Relaxed structures: HgGeO3

Biaxial strain was applied to HgGeO3 in the (0001) plane. Positive strain is tensile. Indices refer to the conventional cell of the ordered crystal (R32). The atoms and the rest of the lattice relaxed, so that the only stress is the imposed one.

HgGeO3 (R32), relaxed in PBEsol (GPAW):
{"group": "R32", "cell": {"a": 5.503, "c": 13.453}, "sites": [["Ge", "6c", 0, 0, 0.1046], ["Hg", "6c", 0, 0, 0.3808], ["O", "9d", 0, 0.7497, 0], ["O", "9e", 0, 0.3725, 0.5]]}

HgGeO3 (R32), -1% biaxial strain in the (0001) plane, relaxed in PBEsol (GPAW):
{"group": "R32", "cell": {"a": 5.449, "c": 13.568}, "sites": [["Ge", "6c", 0, 0, 0.104], ["Hg", "6c", 0, 0, 0.3833], ["O", "9d", 0, 0.7487, 0], ["O", "9e", 0, 0.3728, 0.5]]}

HgGeO3 (R32), -2% biaxial strain in the (0001) plane, relaxed in PBEsol (GPAW):
{"group": "R32", "cell": {"a": 5.394, "c": 13.695}, "sites": [["Ge", "6c", 0, 0, 0.1032], ["Hg", "6c", 0, 0, 0.3859], ["O", "9d", 0, 0.7477, 0], ["O", "9e", 0, 0.3734, 0.5]]}

HgGeO3 (R32), -3% biaxial strain in the (0001) plane, relaxed in PBEsol (GPAW):
{"group": "R32", "cell": {"a": 5.339, "c": 13.835}, "sites": [["Ge", "6c", 0, 0, 0.1023], ["Hg", "6c", 0, 0, 0.3887], ["O", "9d", 0, 0.7463, 0], ["O", "9e", 0, 0.3743, 0.5]]}

HgGeO3 (R32), -3% biaxial strain in the (0001) plane, other dimensions held, relaxed in PBEsol (GPAW):
{"group": "R32", "cell": {"a": 5.339, "c": 13.454}, "sites": [["Ge", "6c", 0, 0, 0.1038], ["Hg", "6c", 0, 0, 0.3856], ["O", "9d", 0, 0.7472, 0], ["O", "9e", 0, 0.3717, 0.5]]}
